Relaxed structures: KSbO3

Films of KSbO3 with (10-11) faces were cut to different thicknesses. Each has the bulk's composition, and bare surfaces. The in-plane lattice was held at the bulk's, and all atoms relaxed.

The (10-11) surface of KSbO3 (R-3), 4.5 Å film, relaxed in r2SCAN:
10
Lattice="5.3972 0 0 -2.6986 6.2973 0 0 0 17.02" pbc="T T F"
K -0.32 1.229 6.726
O 2.609 2.428 6.796
O 1.138 4.969 7.402
Sb 2.682 3.794 8.033
O -1.665 5.463 8.028
O -1.033 3.178 8.992
Sb 0.016 4.846 8.987
O 1.56 3.672 9.618
O 0.09 6.212 10.224
K 0.32 1.114 10.294

The (10-11) surface of KSbO3 (R-3), 4.5 Å film, relaxed in PBEsol:
10
Lattice="5.4161 0 0 -2.7081 6.2741 0 0 0 17.02" pbc="T T F"
K -0.395 1.208 6.727
O 2.632 2.446 6.751
O 1.146 4.986 7.408
Sb 2.693 3.789 8.022
O -1.669 5.466 8.036
O -1.039 3.143 8.984
Sb 0.015 4.82 8.998
O 1.562 3.623 9.612
K 0.395 1.126 10.293
O 0.076 6.163 10.269

The (10-11) surface of KSbO3 (R-3), 9.1 Å film, relaxed in r2SCAN:
20
Lattice="5.3972 0 0 -2.6986 6.2973 0 0 0 21.565" pbc="T T F"
K 0.04 3.209 5.83
O 2.725 3.504 6.13
O 1.107 5.214 7.753
Sb 2.748 4.07 7.902
O -0.95 3.088 8.351
O -1.579 5.531 8.641
Sb 0.051 4.552 9.281
O 1.681 3.308 9.364
K -0.02 1.135 9.873
O 0.582 6.003 10.528
O -0.582 3.809 11.037
K 2.718 2.38 11.692
O 1.017 0.207 12.201
Sb -0.051 5.26 12.284
O 1.579 4.282 12.924
O 3.648 0.427 13.214
Sb 2.649 5.743 13.663
O -1.107 4.598 13.812
O 5.371 0.011 15.435
K 2.659 0.306 15.735

The (10-11) surface of KSbO3 (R-3), 9.1 Å film, relaxed in PBEsol:
20
Lattice="5.4161 0 0 -2.7081 6.2741 0 0 0 21.565" pbc="T T F"
K 0.043 3.237 5.849
O 2.737 3.467 6.12
O 1.108 5.185 7.737
Sb 2.757 4.032 7.9
O -0.951 3.044 8.352
O -1.584 5.511 8.624
Sb 0.05 4.525 9.279
O 1.685 3.27 9.372
K -0.018 1.109 9.864
O 0.582 5.996 10.52
O -0.582 3.78 11.045
K 2.726 2.393 11.701
O 1.023 0.232 12.193
Sb -0.05 5.251 12.286
O 1.584 4.265 12.941
O 3.659 0.458 13.213
Sb 2.659 5.744 13.666
O -1.108 4.592 13.828
O 5.387 0.035 15.445
K 2.665 0.265 15.716

The (10-11) surface of KSbO3 (R-3), 13.6 Å film, relaxed in r2SCAN:
30
Lattice="5.3972 0 0 -2.6986 6.2973 0 0 0 26.1101" pbc="T T F"
K 0.029 3.171 5.868
O 2.724 3.521 6.132
O 1.084 5.216 7.772
Sb 2.732 4.081 7.904
O -0.986 3.081 8.394
O -1.593 5.53 8.662
O 1.649 3.284 9.332
Sb 0.034 4.546 9.309
K -0.007 1.107 9.931
O 0.584 5.993 10.547
O -0.552 3.79 11.074
K 2.723 2.334 11.468
O 1.082 0.153 12.258
Sb 0 5.241 12.334
O 1.662 4.276 12.868
O 3.735 0.411 13.242
Sb 2.699 5.743 13.776
O -1.082 4.533 13.852
K 2.674 2.353 14.642
O 0.552 0.896 15.036
O 2.115 4.991 15.564
K 0.007 3.58 16.179
Sb -0.034 0.14 16.801
O 3.748 1.403 16.778
O -1.105 5.454 17.448
O 0.986 1.606 17.716
Sb 2.665 0.606 18.206
O 1.614 5.768 18.338
O 2.673 1.166 19.978
K -0.029 1.516 20.242

The (10-11) surface of KSbO3 (R-3), 13.6 Å film, relaxed in PBEsol:
30
Lattice="5.4161 0 0 -2.7081 6.2741 0 0 0 26.1101" pbc="T T F"
K 0.032 3.201 5.876
O 2.739 3.487 6.111
O 1.085 5.182 7.75
Sb 2.741 4.039 7.894
O -0.989 3.031 8.386
O -1.599 5.504 8.643
O 1.652 3.236 9.328
Sb 0.033 4.511 9.3
K -0.008 1.073 9.92
O 0.583 5.975 10.536
O -0.551 3.749 11.073
K 2.732 2.335 11.463
O 1.089 0.165 12.25
Sb 0 5.216 12.333
O 1.668 4.244 12.877
O 3.748 0.426 13.233
Sb 2.708 5.727 13.777
O -1.089 4.504 13.86
K 2.684 2.335 14.647
O 0.551 0.92 15.037
O 2.125 4.969 15.574
K 0.008 3.596 16.19
Sb -0.033 0.158 16.81
O 3.764 1.434 16.782
O -1.109 5.439 17.467
O 0.989 1.638 17.724
Sb 2.676 0.63 18.216
O 1.623 5.762 18.36
O 2.678 1.182 19.999
K -0.032 1.468 20.234

The (10-11) surface of KSbO3 (R-3), 18.2 Å film, relaxed in r2SCAN:
40
Lattice="5.3972 0 0 -2.6986 6.2973 0 0 0 30.6552" pbc="T T F"
K 0.032 3.189 5.869
O 2.724 3.536 6.139
O 1.09 5.229 7.784
Sb 2.736 4.09 7.913
O -0.979 3.091 8.391
O -1.591 5.539 8.673
O 1.656 3.294 9.344
Sb 0.037 4.554 9.315
K -0.013 1.116 9.94
O 0.579 6 10.562
O -0.557 3.793 11.071
K 2.71 2.35 11.508
O 1.059 0.151 12.276
Sb -0.02 5.244 12.338
O 1.622 4.266 12.915
O 3.715 0.404 13.266
O -1.118 4.506 13.826
Sb 2.679 5.736 13.805
K 2.693 2.298 14.714
O 0.553 0.885 15.054
O 2.146 4.973 15.602
K 0.005 3.56 15.941
O 3.817 1.352 16.829
Sb 0.019 0.122 16.85
O -1.017 5.454 17.39
O 1.076 1.592 17.74
Sb 2.719 0.614 18.317
O 1.64 5.707 18.38
K -0.012 3.508 19.147
O 3.256 2.065 19.584
O -0.579 6.156 20.094
K 2.711 4.742 20.715
Sb 2.661 1.304 21.34
O 1.043 2.564 21.311
O 4.289 0.319 21.982
O 3.677 2.767 22.264
Sb -0.037 1.768 22.742
O 1.609 0.63 22.871
O -0.026 2.322 24.517
K 2.667 2.67 24.786

The (10-11) surface of KSbO3 (R-3), 18.2 Å film, relaxed in PBEsol:
40
Lattice="5.4161 0 0 -2.7081 6.2741 0 0 0 30.6552" pbc="T T F"
K 0.029 3.219 5.868
O 2.731 3.495 6.11
O 1.083 5.187 7.753
Sb 2.738 4.042 7.895
O -0.988 3.035 8.374
O -1.603 5.507 8.646
O 1.653 3.24 9.334
Sb 0.03 4.512 9.298
K -0.02 1.077 9.922
O 0.573 5.975 10.543
O -0.561 3.745 11.063
K 2.713 2.346 11.498
O 1.061 0.155 12.262
Sb -0.025 5.212 12.329
O 1.622 4.226 12.919
O 3.725 0.411 13.251
O -1.131 4.466 13.822
Sb 2.685 5.711 13.799
K 2.702 2.266 14.722
O 0.55 0.898 15.049
O 2.158 4.939 15.606
K 0.006 3.571 15.933
O 3.839 1.371 16.834
Sb 0.023 0.126 16.856
O -1.017 5.426 17.405
O 1.086 1.61 17.736
Sb 2.733 0.625 18.326
O 1.647 5.682 18.393
K -0.005 3.491 19.157
O 3.27 2.092 19.592
O -0.573 6.136 20.112
K 2.728 4.76 20.733
O 1.056 2.596 21.321
Sb 2.678 1.324 21.357
O 4.311 0.33 22.01
O 3.696 2.801 22.281
Sb -0.03 1.795 22.761
O 1.625 0.65 22.902
O -0.023 2.341 24.545
K 2.679 2.618 24.787
